Relaxed structures: WO3

The amount of Ti in WO3 was varied, by putting it in place of one W atom in cells of 36 and 24 atoms. In each cell the atoms and the lattice relaxed.

WO3 (P6/mmm), relaxed in N12 (VASP):
{"group": "P6/mmm", "cell": {"a": 7.365, "c": 3.784}, "sites": [["O", "3g", 0, 0.5, 0.5], ["O", "6l", 0.2149, 0.4297, 0], ["W", "3f", 0, 0.5, 0]]}

Ti substituting for W in WO3 (P6/mmm), 11.1% Ti, spin-polarized, relaxed in r2SCAN (our DFT code):
{"group": "C2/m", "cell": {"a": 10.596, "b": 12.823, "c": 8.309, "beta": 106.84}, "sites": [["O", "2b", 0, 0.5, 0], ["O", "4f", 0.25, 0.25, 0.5], ["O", "4h", 0, 0.2867, 0.5], ["O", "4i", 0.1681, 0, 0.6704], ["O", "8j", 0.0606, 0.1082, 0.3791], ["O", "8j", 0.0835, 0.2501, 0.833], ["O", "8j", 0.106, 0.393, 0.285], ["O", "8j", 0.1662, 0.2144, 0.1668], ["O", "8j", 0.2254, 0.3918, 0.046], ["Ti", "2c", 0, 0, 0.5], ["W", "4e", 0.25, 0.25, 0], ["W", "4i", 0.1667, 0.5, 0.1763], ["W", "8j", 0.0826, 0.244, 0.3351]]}

Ti substituting for W in WO3 (P6/mmm), 11.1% Ti, spin-polarized, relaxed in PBEsol (our DFT code):
{"group": "C2/m", "cell": {"a": 10.604, "b": 12.824, "c": 8.315, "beta": 106.86}, "sites": [["O", "2b", 0, 0.5, 0], ["O", "4f", 0.25, 0.25, 0.5], ["O", "4h", 0, 0.2869, 0.5], ["O", "4i", 0.1681, 0, 0.67], ["O", "8j", 0.0601, 0.1084, 0.3799], ["O", "8j", 0.0835, 0.2501, 0.8331], ["O", "8j", 0.1062, 0.3926, 0.2845], ["O", "8j", 0.1663, 0.2147, 0.1667], ["O", "8j", 0.2253, 0.3919, 0.0464], ["Ti", "2c", 0, 0, 0.5], ["W", "4e", 0.25, 0.25, 0], ["W", "4i", 0.1671, 0.5, 0.1748], ["W", "8j", 0.0825, 0.2448, 0.335]]}

Ti substituting for W in WO3 (P6/mmm), 11.1% Ti, spin-polarized, relaxed in N12 (VASP):
{"group": "C2/m", "cell": {"a": 10.566, "b": 12.791, "c": 8.288, "beta": 106.9}, "sites": [["O", "2b", 0, 0.5, 0], ["O", "4f", 0.25, 0.25, 0.5], ["O", "4h", 0, 0.286, 0.5], ["O", "4i", 0.1681, 0, 0.6699], ["O", "8j", 0.0601, 0.1086, 0.3801], ["O", "8j", 0.0834, 0.2501, 0.8332], ["O", "8j", 0.1066, 0.3927, 0.2845], ["O", "8j", 0.1663, 0.2149, 0.1669], ["O", "8j", 0.2253, 0.3914, 0.047], ["Ti", "2c", 0, 0, 0.5], ["W", "4e", 0.25, 0.25, 0], ["W", "4i", 0.1668, 0.5, 0.1758], ["W", "8j", 0.0826, 0.2444, 0.335]]}

Ti substituting for W in WO3 (P6/mmm), 16.7% Ti, spin-polarized, relaxed in r2SCAN (our DFT code):
{"group": "Cmmm", "cell": {"a": 7.388, "b": 12.827, "c": 7.62}, "sites": [["O", "4i", 0, 0.2126, 0], ["O", "4j", 0, 0.2146, 0.5], ["O", "4l", 0, 0.5, 0.2549], ["O", "8m", 0.25, 0.25, 0.2518], ["O", "8p", 0.1795, 0.3902, 0], ["O", "8q", 0.1797, 0.3924, 0.5], ["Ti", "2b", 0, 0.5, 0], ["W", "2c", 0, 0.5, 0.5], ["W", "4e", 0.25, 0.25, 0], ["W", "4f", 0.25, 0.25, 0.5]]}

Ti substituting for W in WO3 (P6/mmm), 16.7% Ti, spin-polarized, relaxed in PBEsol (our DFT code):
{"group": "Cmmm", "cell": {"a": 7.392, "b": 12.832, "c": 7.621}, "sites": [["O", "4i", 0, 0.2126, 0], ["O", "4j", 0, 0.2148, 0.5], ["O", "4l", 0, 0.5, 0.2546], ["O", "8m", 0.25, 0.25, 0.2518], ["O", "8p", 0.1784, 0.3902, 0], ["O", "8q", 0.1792, 0.3923, 0.5], ["Ti", "2b", 0, 0.5, 0], ["W", "2c", 0, 0.5, 0.5], ["W", "4e", 0.25, 0.25, 0], ["W", "4f", 0.25, 0.25, 0.5]]}

Ti substituting for W in WO3 (P6/mmm), 16.7% Ti, spin-polarized, relaxed in N12 (VASP) (doubtful):
{"group": "Cmmm", "cell": {"a": 7.369, "b": 12.786, "c": 7.593}, "sites": [["O", "4i", 0, 0.2126, 0], ["O", "4j", 0, 0.2151, 0.5], ["O", "4l", 0, 0.5, 0.255], ["O", "8m", 0.25, 0.25, 0.2521], ["O", "8p", 0.1779, 0.3898, 0], ["O", "8q", 0.1788, 0.3921, 0.5], ["Ti", "2b", 0, 0.5, 0], ["W", "2c", 0, 0.5, 0.5], ["W", "4e", 0.25, 0.25, 0], ["W", "4f", 0.25, 0.25, 0.5]]}
